TiRhP (F-43m)

TiRhP was derived from TiRhBi (F-43m) by replacing Bi by P.

Method
r2SCAN: meta-GGA DFT (VASP), gave the structure
HSE06: hybrid DFT (VASP), at the r2SCAN geometry
PBEsol: plane-wave DFT (VASP), relaxed for itself

Computing times, on virtual CPUs of a shared AMD EPYC server
Method | k-points | One run
r2SCAN (VASP) | 8×8×8 | not given
PBEsol (VASP) | 8×8×8 | not given
HLE17 (VASP) | 8×8×8 | not given
MS2 (GPAW) | 8×8×8 | 50 s on 2 CPUs
DD-RSH-CAM (VASP) | 5×5×5 | not given
HSE06 (VASP) | 4×4×4 | not given
RPA@r2SCAN (VASP) | n/a | not given
PBEsol+DMFT (w2dynamics) | 18×18×18 | not given
One run is the wall time to compute the 3-atom cell from scratch, at fixed geometry with those k-points, plus any analysis of its bands, orbitals and charges, which differs between methods. One run of DD-RSH-CAM (VASP) leaves out the run for its permittivity. Semilocal runs correct the energies, forces and stresses of HSE06 (VASP) for a coarse k-mesh, and a single run's time leaves them out. The RPA's time for a cell covers about twenty starts of its program, on the primitive cell and several k-meshes, which count as one run. DMFT's k-points and times are for primitive cells, which can have fewer atoms, and one run covers its bands and all the iterations of its loop.

The formation energy's elemental references include orthorhombic P. For the thermal conductivity, force constants were fitted to randomly displaced supercells, with k-meshes of their own, for the phonons' Boltzmann equation with three-phonon, four-phonon and isotope scattering. The crystal is perfect, ordered and at its 0 K volume, and conduction and scattering by electrons are left out. With r2SCAN or PBEsol, half of about 90 measured crystals came within a fifth and nine in ten within a factor of 2, not counting the softest and most anharmonic, for which no value is given. Where no program gave Born charges under r2SCAN, PBEsol's were used, which in eleven tests changed a value by up to 4%. A learned potential lacks long-range dipole forces, and is typically 10 to 25% from DFT. The HSE06 k-mesh is coarse, which can put its gap about 0.05 eV off.

Properties
Band gap (eV): r2SCAN gives 1.04, HSE06 gives 1.67, PBEsol gives 0.81
Formation energy (eV/atom): r2SCAN gives −1.096, PBEsol gives −1.015
Volume per atom (Å³): r2SCAN gives 15.66, PBEsol gives 15.36
Mean lattice thermal conductivity at 300 K (W/(m K)): r2SCAN gives 32.0, PBEsol gives 34.8

In r2SCAN the gap is indirect; the valence edge is mainly Ti d; the conduction edge is mainly Ti d. Dynamical mean-field theory (PBEsol+DMFT in w2dynamics; U = 4.5 eV and J = 0.67 eV on Rh d; U = 3.7 eV and J = 0.57 eV on Ti d; a static U of 2 eV on P p) describes the paramagnet at 600 K. Such results depend on U and J, and a gap is typically 0.6 eV off. The paramagnet is an insulator, whose states are 73% Ti and Rh d just below the gap and 89% just above. It has a gap of about 0.8 eV and no large unscreened d moment.

Stability
At 0 K, r2SCAN finds no imaginary vibration at the zone centre. The RPA's numerical error is about 5 meV per atom in a crystal with a clear gap and 15 in one without, or at times three times that, so it doesn't resolve smaller differences. In RPA@r2SCAN (VASP), at the r2SCAN geometry, this crystal's formation energy from the elements is −0.952 eV/atom.

Structure
{"space_group": "F-43m (No. 216)", "abc_angstrom": [5.728, 5.728, 5.728], "angles": [90, 90, 90], "sites": [["Ti", "4a", 0, 0, 0], ["Rh", "4c", 0.25, 0.25, 0.25], ["P", "4b", 0, 0, 0.5]]}